Tetragonal CuAgAlFeS4 from first principles

This crystal was derived from CuAlS2 (I-42d) by replacing 50% of the Al by Fe in an ordered pattern, then making a 1 + 1 superlattice of Cu and Ag (001) planes.

PBEsol: plane-wave DFT (VASP), gave the structure
SevenNet-l3i5: machine-learned potential, relaxed for itself
r2SCAN: meta-GGA DFT (Quantum ESPRESSO), at the PBEsol geometry

Computing times, on virtual CPUs of a shared Intel Xeon server
Method | k-points | One run
PBEsol (VASP) | 7×7×7 | not given
r2SCAN (Quantum ESPRESSO) | 7×7×7 | 43 min on 16 CPUs
MVS (VASP) | 7×7×7 | not given
N12-SX (VASP) | 4×4×4 | not given
HSE06 (VASP) | 4×4×4 | not given
SevenNet-l3i5 | n/a | under 1 s on 1 CPU
PBEsol+DMFT (w2dynamics) | 8×8×8 | not given
One run is the wall time to compute the 8-atom cell from scratch, at fixed geometry with those k-points, plus any analysis of its bands, orbitals and charges, which differs between methods. DMFT's k-points and times are for primitive cells, which can have fewer atoms, and one run covers its bands and all the iterations of its loop.

The formation energy's elemental references include the S8 molecule. Bulk CuAgAlFeS4 (1 + 1 superlattice) was computed with parallel spins. At its relaxed geometry under PBEsol, one antiparallel start ends about 60 meV per magnetic atom lower, so the moment, gap and stability given are not the ground state's.

data_CuAgAlFeS4
_symmetry_space_group_name_H-M 'I-4'
_symmetry_Int_Tables_number 82
_cell_length_a 5.342
_cell_length_b 5.342
_cell_length_c 10.676
_cell_angle_alpha 90
_cell_angle_beta 90
_cell_angle_gamma 90
loop_
_atom_site_label
_atom_site_fract_x
_atom_site_fract_y
_atom_site_fract_z
Fe1 0.5 0 0.25
Al1 0 0 0.5
S1 0.2675 0.2319 0.3819
Ag1 0 0.5 0.25
Cu1 0 0 0

Property | PBEsol | SevenNet-l3i5 | r2SCAN
Band gap (eV) | 0.00 | n/a | 0.15
Formation energy (eV/atom) | −0.495 | −0.506 | n/a
Spin moment per atom (μB) | 0.56 | n/a | 0.62
Volume per atom (Å³) | 19.04 | 20.14 | n/a
Bulk modulus (GPa) | n/a | 64 | n/a

It has no band gap in PBEsol, and the states at the Fermi level are mainly Fe d and S p. Dynamical mean-field theory (PBEsol+DMFT in w2dynamics; U = 6.6 eV and J = 0.82 eV on Fe d; a static U of 3 eV on S p) describes the paramagnet at 600 K. Such results depend on U and J, and some true Mott insulators stay metals. The paramagnet is a bad metal, in which d electrons of Fe scatter too strongly to form quasiparticles, so it has no mass enhancement. It has unscreened d moments of up to 3.2 μB.

At 0 K, SevenNet-l3i5 finds no imaginary vibration in a supercell of 64 atoms.